Relaxed structures: MnPt3

In MnPt3, every Pt atom was replaced by Cu, Ag or Au. Each began in the structure of MnPt3, and the atoms and the lattice relaxed within its symmetry.

MnPt3 (Pm-3m), spin-polarized, relaxed in r2SCAN (VASP):
{"group": "Pm-3m", "cell": {"a": 3.912}, "sites": [["Mn", "1a", 0, 0, 0], ["Pt", "3c", 0, 0.5, 0.5]]}

MnPt3 (Pm-3m), spin-polarized, relaxed in WC (GPAW):
{"group": "Pm-3m", "cell": {"a": 3.887}, "sites": [["Mn", "1a", 0, 0, 0], ["Pt", "3c", 0, 0.5, 0.5]]}

MnPt3 (Pm-3m), spin-polarized, relaxed in SCAN+rVV10 (VASP):
{"group": "Pm-3m", "cell": {"a": 3.858}, "sites": [["Mn", "1a", 0, 0, 0], ["Pt", "3c", 0, 0.5, 0.5]]}

MnPt3 (Pm-3m), spin-polarized, relaxed in revTPSS (VASP):
{"group": "Pm-3m", "cell": {"a": 3.877}, "sites": [["Mn", "1a", 0, 0, 0], ["Pt", "3c", 0, 0.5, 0.5]]}

MnPt3 (Pm-3m), spin-polarized, relaxed in BLYP (SIESTA):
{"group": "Pm-3m", "cell": {"a": 4.002}, "sites": [["Mn", "1a", 0, 0, 0], ["Pt", "3c", 0, 0.5, 0.5]]}

MnCu3 (Pm-3m), spin-polarized, not the ground state, relaxed in r2SCAN (VASP):
{"group": "Pm-3m", "cell": {"a": 3.68}, "sites": [["Cu", "3c", 0, 0.5, 0.5], ["Mn", "1a", 0, 0, 0]]}

MnCu3 (Pm-3m), spin-polarized, not the ground state, relaxed in PBEsol (VASP):
{"group": "Pm-3m", "cell": {"a": 3.635}, "sites": [["Cu", "3c", 0, 0.5, 0.5], ["Mn", "1a", 0, 0, 0]]}

MnCu3 (Pm-3m), spin-polarized, not the ground state, relaxed in WC (GPAW):
{"group": "Pm-3m", "cell": {"a": 3.649}, "sites": [["Cu", "3c", 0, 0.5, 0.5], ["Mn", "1a", 0, 0, 0]]}

MnCu3 (Pm-3m), spin-polarized, not the ground state, relaxed in SCAN+rVV10 (VASP):
{"group": "Pm-3m", "cell": {"a": 3.654}, "sites": [["Cu", "3c", 0, 0.5, 0.5], ["Mn", "1a", 0, 0, 0]]}

MnCu3 (Pm-3m), spin-polarized, not the ground state, relaxed in revTPSS (VASP):
{"group": "Pm-3m", "cell": {"a": 3.632}, "sites": [["Cu", "3c", 0, 0.5, 0.5], ["Mn", "1a", 0, 0, 0]]}

MnAg3 (Pm-3m), spin-polarized, not the ground state, relaxed in PBEsol (VASP):
{"group": "Pm-3m", "cell": {"a": 4.026}, "sites": [["Ag", "3c", 0, 0.5, 0.5], ["Mn", "1a", 0, 0, 0]]}

MnAg3 (Pm-3m), spin-polarized, not the ground state, relaxed in WC (GPAW):
{"group": "Pm-3m", "cell": {"a": 4.036}, "sites": [["Ag", "3c", 0, 0.5, 0.5], ["Mn", "1a", 0, 0, 0]]}

MnAg3 (Pm-3m), spin-polarized, not the ground state, relaxed in SCAN+rVV10 (VASP):
{"group": "Pm-3m", "cell": {"a": 4.049}, "sites": [["Ag", "3c", 0, 0.5, 0.5], ["Mn", "1a", 0, 0, 0]]}

MnAg3 (Pm-3m), spin-polarized, not the ground state, relaxed in revTPSS (VASP):
{"group": "Pm-3m", "cell": {"a": 4.036}, "sites": [["Ag", "3c", 0, 0.5, 0.5], ["Mn", "1a", 0, 0, 0]]}

MnAg3 (Pm-3m), spin-polarized, not the ground state, relaxed in BLYP (SIESTA):
{"group": "Pm-3m", "cell": {"a": 4.204}, "sites": [["Ag", "3c", 0, 0.5, 0.5], ["Mn", "1a", 0, 0, 0]]}

MnAu3 (Pm-3m), spin-polarized, not the ground state, relaxed in r2SCAN (VASP):
{"group": "Pm-3m", "cell": {"a": 4.096}, "sites": [["Au", "3c", 0, 0.5, 0.5], ["Mn", "1a", 0, 0, 0]]}

MnAu3 (Pm-3m), spin-polarized, not the ground state, relaxed in PBEsol (VASP):
{"group": "Pm-3m", "cell": {"a": 4.04}, "sites": [["Au", "3c", 0, 0.5, 0.5], ["Mn", "1a", 0, 0, 0]]}

MnAu3 (Pm-3m), spin-polarized, not the ground state, relaxed in WC (GPAW):
{"group": "Pm-3m", "cell": {"a": 4.07}, "sites": [["Au", "3c", 0, 0.5, 0.5], ["Mn", "1a", 0, 0, 0]]}

MnAu3 (Pm-3m), spin-polarized, not the ground state, relaxed in SCAN+rVV10 (VASP):
{"group": "Pm-3m", "cell": {"a": 4.041}, "sites": [["Au", "3c", 0, 0.5, 0.5], ["Mn", "1a", 0, 0, 0]]}

MnAu3 (Pm-3m), spin-polarized, not the ground state, relaxed in revTPSS (VASP):
{"group": "Pm-3m", "cell": {"a": 4.05}, "sites": [["Au", "3c", 0, 0.5, 0.5], ["Mn", "1a", 0, 0, 0]]}

MnAg3 (Pm-3m), held on the lattice of MnPt3, spin-polarized, relaxed in r2SCAN (VASP):
{"group": "Pm-3m", "cell": {"a": 3.912}, "sites": [["Ag", "3c", 0, 0.5, 0.5], ["Mn", "1a", 0, 0, 0]]}

MnAg3 (Pm-3m), held on the lattice of MnPt3, spin-polarized, relaxed in PBEsol (VASP):
{"group": "Pm-3m", "cell": {"a": 3.872}, "sites": [["Ag", "3c", 0, 0.5, 0.5], ["Mn", "1a", 0, 0, 0]]}

MnAg3 (Pm-3m), held on the lattice of MnPt3, spin-polarized, relaxed in WC (GPAW):
{"group": "Pm-3m", "cell": {"a": 3.887}, "sites": [["Ag", "3c", 0, 0.5, 0.5], ["Mn", "1a", 0, 0, 0]]}

MnAg3 (Pm-3m), held on the lattice of MnPt3, spin-polarized, relaxed in SCAN+rVV10 (VASP):
{"group": "Pm-3m", "cell": {"a": 3.858}, "sites": [["Ag", "3c", 0, 0.5, 0.5], ["Mn", "1a", 0, 0, 0]]}

MnAg3 (Pm-3m), held on the lattice of MnPt3, spin-polarized, relaxed in revTPSS (VASP):
{"group": "Pm-3m", "cell": {"a": 3.877}, "sites": [["Ag", "3c", 0, 0.5, 0.5], ["Mn", "1a", 0, 0, 0]]}
